Crystal record: HfWMo4N6 (P3m1)

This crystal was derived from ZrWMo4N6 (P3m1; itself made from MoN by substitution) by replacing Zr by Hf.

The geometry is from r2SCAN (VASP, 520 eV cutoff) under symmetry constraints. Values from PBEsol (VASP) and the machine-learned potential PET-OMAD-S follow a separate relaxation.

Computing times, on virtual CPUs of a shared server
Method | k-points | One run
r2SCAN (VASP) | 14×14×2 | not given
r2SCAN (GPAW) | 14×14×2 | 4.9 min on 8 CPUs
PBEsol (VASP) | 14×14×2 | not given
TPSS (Quantum ESPRESSO) | 14×14×2 | not given
PET-OMAD-S | n/a | under 1 s on 1 CPU
One run is the wall time to compute the 12-atom cell from scratch, at fixed geometry with those k-points, plus any analysis of its bands, orbitals and charges, which differs between methods.

A machine-learned potential finds that this structure, once disturbed, distorts and gains at least 13 meV per atom. The density of states is a broadened average over interpolated bands, and can be 20% or more from the value at the Fermi level itself. The k-mesh alone can make changes of about 3% in the density of states, so its trend here is hardly resolved.

Trigonal, P3m1 (No. 156), with a = 2.882 Å, c = 17.178 Å
N 1c (2/3, 1/3, 0.0837), 1b (1/3, 2/3, 0.2490), 1c (2/3, 1/3, 0.4133), 1b (1/3, 2/3, 0.5792), 1c (2/3, 1/3, 0.7536), 1b (1/3, 2/3, 0.9206)
Hf 1a (0, 0, 0.6662)
Mo 1a (0, 0, 0.1680), 1a (0, 0, 0.3320), 1a (0, 0, 0.4965), 1a (0, 0, 0.8358)
W 1a (0, 0, 0.0020)

Property | r2SCAN | PBEsol | PET-OMAD-S
Formation energy (eV/atom) | −0.632 | −0.737 | −0.708
Volume per atom (Å³) | 10.29 | 10.10 | 10.10
Bulk modulus (GPa) | n/a | n/a | 331
Density of states within 0.4 eV of E_F (states/eV per atom) | 0.39 | 0.40 | n/a

It has no band gap in r2SCAN, and the states at the Fermi level are mainly Mo d.

At 0 K, PET-OMAD-S finds it unstable, with imaginary vibration in a supercell of 48 atoms (down to 173i cm⁻¹).